Relaxed structures: W2Mo

In W2Mo, a fraction x of the W atoms was replaced by Ta. Every composition used one cell of 6 atoms with 4 of these sites, and the atoms and the lattice relaxed.

W2Mo (Fmmm), relaxed in r2SCAN (VASP):
{"group": "Fmmm", "cell": {"a": 3.166, "b": 4.481, "c": 13.433}, "sites": [["Mo", "4a", 0, 0, 0], ["W", "8i", 0, 0, 0.3335]]}

TaW3Mo2 (Amm2), relaxed in PBEsol (GPAW):
{"group": "Amm2", "cell": {"a": 3.166, "b": 4.485, "c": 13.393}, "sites": [["Mo", "2a", 0, 0, 0.9997], ["Mo", "2b", 0.5, 0, 0.498], ["Ta", "2a", 0, 0, 0.6661], ["W", "2a", 0, 0, 0.3339], ["W", "2b", 0.5, 0, 0.1665], ["W", "2b", 0.5, 0, 0.8358]]}

TaWMo (Cmmm), relaxed in r2SCAN (VASP):
{"group": "Cmmm", "cell": {"a": 4.551, "b": 13.538, "c": 3.204}, "sites": [["Mo", "2a", 0, 0, 0], ["Mo", "2c", 0, 0.5, 0.5], ["Ta", "4j", 0, 0.1662, 0.5], ["W", "4i", 0, 0.3361, 0]]}

TaWMo (Cmmm), relaxed in PBEsol (GPAW):
{"group": "Cmmm", "cell": {"a": 4.522, "b": 13.451, "c": 3.18}, "sites": [["Mo", "2a", 0, 0, 0], ["Mo", "2c", 0, 0.5, 0.5], ["Ta", "4j", 0, 0.166, 0.5], ["W", "4i", 0, 0.3361, 0]]}

Ta3WMo2 (Amm2), relaxed in PBEsol (GPAW):
{"group": "Amm2", "cell": {"a": 3.188, "b": 4.597, "c": 13.459}, "sites": [["Mo", "2a", 0, 0, 0.9974], ["Mo", "2b", 0.5, 0, 0.5002], ["Ta", "2a", 0, 0, 0.3368], ["Ta", "2a", 0, 0, 0.6659], ["Ta", "2b", 0.5, 0, 0.1631], ["W", "2b", 0.5, 0, 0.8366]]}

Ta2Mo (Fmmm), relaxed in r2SCAN (VASP):
{"group": "Fmmm", "cell": {"a": 3.224, "b": 4.743, "c": 13.508}, "sites": [["Mo", "4a", 0, 0, 0], ["Ta", "8i", 0, 0, 0.338]]}
